Relaxed structures: SnGe4

The amount of P in SnGe4 was varied, by putting it in place of one Ge atom (site 1 of 4) in cells of 30, 20 and 10 atoms. In each cell the atoms and the lattice relaxed.

P substituting for Ge (site 1 of 4) in SnGe4 (C2/m), 4.17% P, relaxed in PBE:
30
Lattice="-6.9566 -6.3285 -0.0157 -6.9566 6.3285 -0.0157 5.0392 0 -8.9338" pbc="T T T"
Ge -0.662 -4.219 -8.642
Ge -0.704 -0.015 -8.595
Ge -0.704 4.234 -8.595
Ge -0.008 -2.133 -7.359
Ge -6.964 0.024 -7.375
Ge -0.051 2.11 -7.37
Ge -4.501 -4.219 -7.18
Ge -4.464 0 -7.182
Ge -4.464 4.219 -7.182
Sn -3.774 -2.126 -5.74
Sn 3.183 0.016 -5.725
Sn -3.787 2.11 -5.746
Ge -1.17 -2.138 -5.113
Ge -8.126 0.029 -5.128
Ge -1.192 2.11 -5.133
Ge -7.701 -2.109 -3.81
Ge -0.744 -0.001 -3.795
P -7.694 2.11 -3.816
Sn -12.06 -0.005 -3.253
Sn -5.104 -2.105 -3.238
Sn -5.132 2.11 -3.228
Ge -4.365 -4.219 -1.836
Ge -4.417 -0.009 -1.782
Ge -4.417 4.228 -1.782
Ge -8.863 -2.134 -1.596
Ge -1.907 0.024 -1.581
Ge -8.809 2.11 -1.617
Ge -8.17 -0.024 -0.368
Ge -8.17 4.243 -0.368
Ge -8.169 -4.219 -0.34

P substituting for Ge (site 1 of 4) in SnGe4 (C2/m), 6.25% P, relaxed in PBE:
20
Lattice="-6.9407 2.1227 -0.012 -0.0032 8.4804 -0.0052 -1.9057 -2.1139 -8.9148" pbc="T T T"
Ge -7.621 2.133 -8.589
Ge -7.622 6.364 -8.571
Ge -6.967 0.023 -7.344
Ge -6.949 4.235 -7.331
Ge -4.472 -0.02 -7.172
Ge -4.436 4.271 -7.149
Sn -3.774 2.108 -5.758
Sn -3.758 6.386 -5.7
Ge -1.178 2.106 -5.075
Ge -1.158 6.384 -5.079
P -7.684 2.13 -3.813
Ge -7.685 6.365 -3.79
Sn -5.122 2.121 -3.245
Sn -5.095 6.361 -3.205
Ge -4.405 4.236 -1.794
Ge -4.393 8.489 -1.802
Ge -1.902 4.23 -1.57
Ge -1.86 8.49 -1.618
Ge -1.203 2.127 -0.354
Ge -1.21 6.354 -0.363

P substituting for Ge (site 1 of 4) in SnGe4 (C2/m), 12.5% P, relaxed in PBE:
10
Lattice="0 -4.3679 0 -6.821 2.1839 0.0307 -1.8205 2.1839 -8.6609" pbc="T T T"
Ge -7.425 2.184 -8.25
Ge -6.813 0 -7.051
Ge -4.315 0 -6.947
Sn -3.63 2.184 -5.579
Ge -1.064 -2.184 -4.778
P -7.572 2.184 -3.703
Sn -5.045 2.184 -3.118
Ge -4.346 0 -1.75
Ge -1.819 0 -1.569
Ge -1.178 -2.184 -0.407
